Relaxed structures: Ga8N3P3Sb2

In Ga8N3P3Sb2, one N atom in 6 (site 3 of 3) was replaced by C, O or Si. All runs used one cell of 32 atoms, in which the atoms and the lattice relaxed.

Ga8N3P3Sb2 (P1), relaxed in r2SCAN:
32
Lattice="-0.0006 7.3985 -0.0001 1.848 3.6992 -6.7689 -10.6169 -1.8487 -6.3623" pbc="T T T"
Ga -8.82 3.7 -11.782
Ga -8.82 7.4 -11.782
P -6.497 3.7 -11.325
P -6.497 7.399 -11.325
Ga -6.484 1.85 -9.831
Ga -6.485 5.549 -9.831
Ga -4.12 3.7 -9.746
Ga -4.12 7.399 -9.746
N -4.606 5.549 -9.222
N -4.606 9.249 -9.222
Ga -9.483 1.85 -8.636
Ga -9.483 5.549 -8.637
N -7.599 1.85 -8.153
N -7.599 5.549 -8.153
Ga -7.104 3.7 -7.254
Ga -7.105 7.399 -7.254
Ga -4.538 1.85 -7.233
Ga -4.539 5.549 -7.233
N -5.254 3.7 -7.029
N -5.255 7.399 -7.029
P -2.19 5.549 -6.642
P -2.19 9.248 -6.642
Ga -1.592 3.699 -5.383
Ga -1.592 7.399 -5.383
P 0.659 3.699 -4.574
P 0.658 7.399 -4.574
Sb -3.398 3.7 -3.469
Sb -3.398 7.399 -3.469
Ga -2.777 1.85 -1.818
Ga -2.777 5.549 -1.818
Sb -0.274 1.849 -1.211
Sb -0.274 5.548 -1.211

Ga8N3P3Sb2 (P1), relaxed in PBEsol:
32
Lattice="0 7.3399 0 1.8724 3.6699 -6.7321 -10.5902 -1.8349 -6.2826" pbc="T T T"
Ga -8.749 3.67 -11.682
Ga -8.749 7.34 -11.682
P -6.425 3.67 -11.241
P -6.425 7.34 -11.241
Ga -6.458 1.835 -9.717
Ga -4.112 3.67 -9.704
Ga -6.458 5.505 -9.717
Ga -4.112 7.34 -9.704
N -4.568 5.505 -9.123
N -4.568 9.175 -9.123
Ga -9.434 1.835 -8.534
Ga -9.434 5.505 -8.534
N -7.562 1.835 -8.036
N -7.562 5.505 -8.036
Ga -4.51 1.835 -7.137
Ga -7.084 3.67 -7.123
Ga -4.51 5.505 -7.137
Ga -7.084 7.34 -7.123
N -5.228 3.67 -6.903
N -5.228 7.34 -6.903
P -2.155 5.505 -6.614
P -2.155 9.175 -6.614
Ga -1.526 3.67 -5.36
Ga -1.526 7.34 -5.36
P 0.702 3.67 -4.542
P 0.702 7.34 -4.541
Sb -3.42 3.67 -3.533
Sb -3.42 7.339 -3.533
Ga -2.805 1.834 -1.842
Ga -2.805 5.504 -1.842
Sb -0.3 1.835 -1.219
Sb -0.3 5.505 -1.219

Ga8N3P3Sb2 (P1), relaxed in HSE03:
32
Lattice="-0.001 7.4013 -0.0001 1.848 3.7005 -6.837 -10.6374 -1.8488 -6.4315" pbc="T T T"
Ga -8.841 3.703 -11.884
Ga -8.841 7.403 -11.884
P -6.519 3.701 -11.429
P -6.519 7.402 -11.429
Ga -6.498 1.851 -9.944
Ga -6.498 5.552 -9.944
Ga -4.112 3.702 -9.836
Ga -4.112 7.402 -9.836
N -4.615 5.552 -9.331
N -4.615 9.253 -9.331
Ga -9.512 1.851 -8.731
Ga -9.512 5.551 -8.731
N -7.619 1.851 -8.264
N -7.62 5.552 -8.264
Ga -7.108 3.701 -7.411
Ga -7.109 7.402 -7.411
Ga -4.558 1.851 -7.338
Ga -4.558 5.552 -7.339
N -5.272 3.701 -7.13
N -5.272 7.402 -7.13
P -2.212 5.551 -6.699
P -2.212 9.252 -6.7
Ga -1.617 3.701 -5.427
Ga -1.617 7.402 -5.427
P 0.64 3.701 -4.609
P 0.64 7.402 -4.609
Sb -3.383 3.702 -3.464
Sb -3.383 7.403 -3.464
Ga -2.768 1.852 -1.803
Ga -2.768 5.552 -1.803
Sb -0.262 1.849 -1.191
Sb -0.262 5.55 -1.191

Ga8N3P3Sb2 (P1), relaxed in HSE06:
32
Lattice="0.0008 7.3913 0.0002 1.8422 3.6957 -6.8285 -10.6318 -1.8491 -6.4325" pbc="T T T"
Ga -8.838 3.694 -11.878
Ga -8.838 7.39 -11.878
P -6.521 3.695 -11.424
P -6.521 7.39 -11.424
Ga -6.497 1.847 -9.942
Ga -6.496 5.543 -9.942
Ga -4.107 3.695 -9.821
Ga -4.107 7.39 -9.821
N -4.615 5.542 -9.327
N -4.615 9.238 -9.327
Ga -9.509 1.848 -8.732
Ga -9.508 5.544 -8.732
N -7.618 1.847 -8.263
N -7.618 5.543 -8.263
Ga -7.108 3.695 -7.411
Ga -7.108 7.39 -7.41
Ga -4.56 1.847 -7.334
Ga -4.56 5.542 -7.334
N -5.272 3.695 -7.127
N -5.272 7.39 -7.127
P -2.216 5.543 -6.693
P -2.215 9.239 -6.693
Ga -1.62 3.695 -5.422
Ga -1.619 7.391 -5.421
P 0.635 3.695 -4.606
P 0.636 7.391 -4.606
Sb -3.376 3.694 -3.457
Sb -3.376 7.39 -3.457
Ga -2.763 1.846 -1.799
Ga -2.762 5.542 -1.799
Sb -0.262 1.85 -1.189
Sb -0.261 5.545 -1.189

C substituting for N (site 3 of 3) in Ga8N3P3Sb2 (P1), 1 in 6, relaxed in r2SCAN:
32
Lattice="0.0002 7.2234 -0.0002 1.8404 3.6119 -6.7321 -10.8922 -1.8058 -6.4176" pbc="T T T"
Ga -9.093 3.623 -11.81
Ga -9.106 7.214 -11.827
P -6.815 3.612 -11.407
P -6.828 7.223 -11.414
Ga -6.646 1.803 -9.878
Ga -6.649 5.421 -9.891
Ga -4.16 3.613 -9.752
Ga -4.147 7.222 -9.748
N -4.762 5.42 -9.26
C -4.758 9.027 -9.268
Ga -9.705 1.814 -8.704
Ga -9.687 5.41 -8.712
N -7.844 1.808 -8.176
N -7.813 5.416 -8.2
Ga -4.741 1.806 -7.25
Ga -7.333 0.009 -7.193
Ga -7.332 3.604 -7.194
Ga -4.773 5.418 -7.202
N -5.495 3.626 -6.86
N -5.495 7.21 -6.858
P -2.323 5.414 -6.651
P -2.308 9.034 -6.655
Ga -1.61 3.608 -5.39
Ga -1.623 7.228 -5.398
P 0.627 3.613 -4.562
P 0.608 7.223 -4.56
Sb -3.429 3.573 -3.524
Sb -3.444 7.261 -3.536
Ga -2.799 1.797 -1.777
Ga -2.85 5.425 -1.828
Sb -0.293 1.8 -1.204
Sb -0.331 5.424 -1.224

C substituting for N (site 3 of 3) in Ga8N3P3Sb2 (P1), 1 in 6, relaxed in PBEsol:
32
Lattice="0.0005 7.1687 0.0002 1.8595 3.5842 -6.7046 -10.8671 -1.7929 -6.3541" pbc="T T T"
Ga -9.029 3.596 -11.728
Ga -9.043 7.156 -11.748
P -6.749 3.582 -11.336
P -6.765 7.169 -11.344
Ga -6.625 1.788 -9.784
Ga -6.628 5.379 -9.801
Ga -4.152 3.586 -9.707
Ga -4.136 7.165 -9.702
N -4.733 5.378 -9.179
C -4.727 8.957 -9.186
Ga -9.663 1.802 -8.625
Ga -9.643 5.367 -8.629
N -7.81 1.793 -8.09
N -7.777 5.375 -8.111
Ga -4.715 1.791 -7.171
Ga -7.311 0.006 -7.105
Ga -7.311 3.577 -7.104
Ga -4.745 5.375 -7.125
N -5.468 3.595 -6.76
N -5.468 7.156 -6.758
P -2.303 5.371 -6.626
P -2.285 8.966 -6.637
Ga -1.554 3.578 -5.376
Ga -1.567 7.175 -5.387
P 0.66 3.585 -4.539
P 0.638 7.168 -4.533
Sb -3.447 3.538 -3.578
Sb -3.465 7.215 -3.596
Ga -2.875 5.387 -1.855
Ga -2.82 1.78 -1.791
Sb -0.316 1.786 -1.206
Sb -0.359 5.384 -1.229

C substituting for N (site 3 of 3) in Ga8N3P3Sb2 (P1), 1 in 6, relaxed in HSE06:
32
Lattice="-0.0001 7.2154 0.0001 1.8366 3.6075 -6.763 -10.9111 -1.8036 -6.4583" pbc="T T T"
Ga -9.112 3.619 -11.863
Ga -9.125 7.205 -11.881
P -6.831 3.608 -11.468
P -6.845 7.215 -11.475
Ga -6.658 1.801 -9.936
Ga -6.662 5.415 -9.949
Ga -4.16 3.611 -9.797
Ga -4.147 7.212 -9.795
N -4.772 5.414 -9.32
C -4.767 9.016 -9.328
Ga -9.729 1.813 -8.754
Ga -9.71 5.403 -8.761
N -7.833 5.41 -8.256
N -7.864 1.806 -8.232
Ga -4.769 1.804 -7.309
Ga -7.344 3.599 -7.27
Ga -4.8 5.411 -7.26
Ga -7.345 7.224 -7.269
N -5.517 3.622 -6.913
N -5.518 7.201 -6.91
P -2.344 5.407 -6.679
P -2.329 9.024 -6.684
Ga -1.625 3.603 -5.412
Ga -1.637 7.22 -5.422
P 0.616 3.609 -4.575
P 0.596 7.215 -4.573
Sb -3.421 3.567 -3.521
Sb -3.437 7.257 -3.537
Ga -2.794 1.794 -1.767
Ga -2.85 5.421 -1.822
Sb -0.287 1.798 -1.19
Sb -0.329 5.418 -1.212

O substituting for N (site 3 of 3) in Ga8N3P3Sb2 (P1), 1 in 6, relaxed in r2SCAN:
32
Lattice="-0.0115 7.8567 -0.0002 1.7776 3.9253 -6.7578 -10.3422 -1.9481 -6.3766" pbc="T T T"
Ga -8.617 3.959 -11.926
Ga -8.59 7.87 -11.687
P -6.197 3.98 -11.455
P -6.276 7.865 -11.104
Ga -4.061 4.09 -10.148
Ga -6.285 2.066 -9.886
Ga -6.397 5.811 -9.813
O -4.516 2.492 -9.247
Ga -4.227 7.531 -9.156
N -4.56 5.638 -9.085
Ga -9.27 2.095 -8.684
Ga -9.315 5.8 -8.642
N -7.4 2.229 -8.281
N -7.436 5.698 -8.179
N -5.046 8.149 -7.549
Ga -6.932 3.929 -7.426
Ga -4.444 2.12 -7.321
Ga -6.935 7.925 -7.284
Ga -4.245 5.228 -7.245
N -5.219 3.757 -6.694
P -2.183 1.999 -6.556
P -2.105 5.835 -6.557
Ga -1.632 7.867 -5.395
Ga -1.627 3.906 -5.283
P 0.667 3.967 -4.62
P 0.651 7.819 -4.62
Sb -3.248 0.05 -3.375
Sb -3.53 3.997 -3.298
Ga -2.693 2.042 -1.839
Ga -2.787 5.927 -1.795
Sb -0.129 1.981 -1.367
Sb -0.291 5.875 -1.147

O substituting for N (site 3 of 3) in Ga8N3P3Sb2 (P1), 1 in 6, relaxed in PBEsol:
32
Lattice="-0.0058 7.7519 0.0069 1.799 3.8681 -6.6444 -10.3637 -1.9354 -6.2516" pbc="T T T"
Ga -8.613 3.885 -11.72
Ga -8.586 7.742 -11.47
P -6.199 3.896 -11.303
P -6.241 7.74 -10.99
Ga -4.037 4.001 -9.994
Ga -6.294 2.036 -9.705
Ga -6.403 5.682 -9.634
O -4.497 2.392 -9.086
Ga -4.256 7.456 -9.044
N -4.557 5.545 -8.946
Ga -9.243 2.031 -8.493
Ga -9.302 5.731 -8.442
N -7.373 2.106 -8.045
N -7.42 5.695 -7.951
N -5.03 7.973 -7.357
Ga -6.937 7.771 -7.162
Ga -4.442 2.067 -7.144
Ga -6.985 3.856 -7.051
Ga -4.263 5.213 -7.086
P -2.158 1.952 -6.455
N -5.192 3.708 -6.496
P -2.083 5.764 -6.457
Ga -1.583 7.75 -5.288
Ga -1.573 3.843 -5.205
P 0.705 3.91 -4.535
P 0.688 7.704 -4.518
Sb -3.609 4 -3.383
Sb -3.249 0.066 -3.333
Ga -2.761 2.101 -1.859
Ga -2.788 5.823 -1.787
Sb -0.213 1.966 -1.377
Sb -0.291 5.787 -1.14

Si substituting for N (site 3 of 3) in Ga8N3P3Sb2 (P1), 1 in 6, relaxed in r2SCAN:
32
Lattice="-0.0018 7.3396 -0.0008 1.7153 3.6702 -6.5084 -11.2913 -1.8311 -6.5273" pbc="T T T"
Ga -9.687 3.663 -11.826
Ga -9.709 7.352 -11.849
P -7.452 3.637 -11.385
P -7.469 7.371 -11.4
N -5.041 5.511 -10.057
Ga -6.95 5.509 -10.026
Ga -7.213 1.829 -9.833
Si -4.936 9.176 -9.45
Ga -9.957 5.496 -8.728
Ga -10.128 1.839 -8.616
N -8.062 5.506 -8.172
N -8.253 1.832 -8.063
Ga -1.265 5.49 -8.117
Ga -7.766 -0.02 -7.017
Ga -4.892 1.838 -7.009
Ga -7.765 3.69 -7.012
Ga -5.05 5.506 -6.463
P -2.466 1.84 -6.316
N -5.887 3.688 -6.284
N -5.892 7.323 -6.288
P -2.551 5.5 -6.232
Ga -1.719 7.368 -5.06
Ga -1.711 3.64 -5.047
P 0.549 3.67 -4.371
P 0.558 7.338 -4.425
Ga -6.097 0.181 -4.183
Ga -6.08 3.495 -4.176
Sb -3.584 0.086 -3.35
Sb -3.563 3.585 -3.322
Ga -3.004 5.521 -1.763
Sb -0.403 1.762 -1.285
Sb -0.422 5.569 -1.316

Si substituting for N (site 3 of 3) in Ga8N3P3Sb2 (P1), 1 in 6, relaxed in PBEsol:
32
Lattice="-0.0033 7.2726 -0.0009 1.7218 3.6365 -6.4937 -11.2765 -1.812 -6.496" pbc="T T T"
Ga -9.644 3.623 -11.83
Ga -9.67 7.297 -11.836
P -7.412 3.599 -11.361
P -7.432 7.308 -11.375
Ga -6.942 5.46 -9.978
N -5.03 5.463 -9.987
Ga -7.179 1.812 -9.794
Si -4.89 9.095 -9.402
Ga -9.911 5.442 -8.716
Ga -10.103 1.83 -8.57
N -8.029 5.454 -8.142
N -8.228 1.818 -8.028
Ga -1.308 5.438 -8.049
Ga -7.754 -0.012 -7.001
Ga -4.894 1.822 -6.956
Ga -7.751 3.65 -6.997
Ga -5.037 5.458 -6.389
P -2.471 1.825 -6.279
N -5.878 3.636 -6.258
N -5.883 7.279 -6.264
P -2.56 5.45 -6.15
Ga -1.67 3.595 -5.002
Ga -1.679 7.315 -5.017
P 0.581 3.641 -4.352
P 0.593 7.267 -4.434
Ga -6.124 0.182 -4.187
Ga -6.104 3.466 -4.179
Sb -3.603 0.107 -3.368
Sb -3.581 3.531 -3.334
Ga -3.049 5.473 -1.756
Sb -0.435 1.723 -1.333
Sb -0.452 5.54 -1.346

Si substituting for N (site 3 of 3) in Ga8N3P3Sb2 (P1), 1 in 6, relaxed in HSE03:
32
Lattice="-0.002 7.3416 -0.0011 1.7181 3.6714 -6.5287 -11.3126 -1.8311 -6.5478" pbc="T T T"
Ga -9.702 3.661 -11.87
Ga -9.723 7.358 -11.892
P -7.46 3.635 -11.429
P -7.477 7.377 -11.444
Ga -6.965 5.511 -10.062
N -5.059 5.513 -10.105
Ga -7.224 1.83 -9.862
Si -4.935 9.18 -9.487
Ga -9.968 5.497 -8.754
Ga -10.138 1.84 -8.631
N -8.074 5.508 -8.199
N -8.261 1.832 -8.086
Ga -1.286 5.49 -8.129
Ga -7.776 -0.023 -7.045
Ga -4.899 1.84 -7.033
Ga -7.775 3.694 -7.04
Ga -5.06 5.508 -6.442
P -2.471 1.841 -6.332
N -5.899 3.693 -6.306
N -5.904 7.322 -6.311
P -2.562 5.501 -6.227
Ga -1.714 7.377 -5.064
Ga -1.706 3.636 -5.049
P 0.558 3.671 -4.373
P 0.569 7.34 -4.435
Ga -6.124 0.188 -4.215
Ga -6.106 3.489 -4.207
Sb -3.599 0.096 -3.37
Sb -3.579 3.577 -3.339
Ga -3.023 5.524 -1.775
Sb -0.413 1.758 -1.294
Sb -0.429 5.574 -1.324

Si substituting for N (site 3 of 3) in Ga8N3P3Sb2 (P1), 1 in 6, relaxed in HSE06:
32
Lattice="-0.0017 7.3436 -0.0009 1.7148 3.6723 -6.5168 -11.2925 -1.8323 -6.5368" pbc="T T T"
Ga -9.709 7.359 -11.873
Ga -9.688 3.662 -11.849
P -7.449 3.636 -11.409
P -7.465 7.378 -11.424
N -5.048 5.514 -10.085
Ga -6.953 5.512 -10.044
Ga -7.213 1.83 -9.845
Si -4.928 9.182 -9.47
Ga -9.958 5.498 -8.735
Ga -10.124 1.84 -8.614
N -8.064 5.509 -8.183
N -8.248 1.832 -8.07
Ga -1.282 5.491 -8.122
Ga -7.762 -0.024 -7.029
Ga -4.887 1.84 -7.021
Ga -7.762 3.696 -7.024
Ga -5.048 5.509 -6.436
P -2.466 1.841 -6.322
N -5.887 3.697 -6.295
N -5.891 7.321 -6.299
P -2.556 5.502 -6.221
Ga -1.712 7.377 -5.057
Ga -1.704 3.638 -5.043
P 0.557 3.672 -4.366
P 0.567 7.342 -4.427
Ga -6.108 0.188 -4.203
Ga -6.09 3.49 -4.194
Sb -3.589 0.091 -3.362
Sb -3.568 3.58 -3.331
Ga -3.016 5.524 -1.775
Sb -0.413 1.762 -1.292
Sb -0.429 5.573 -1.323
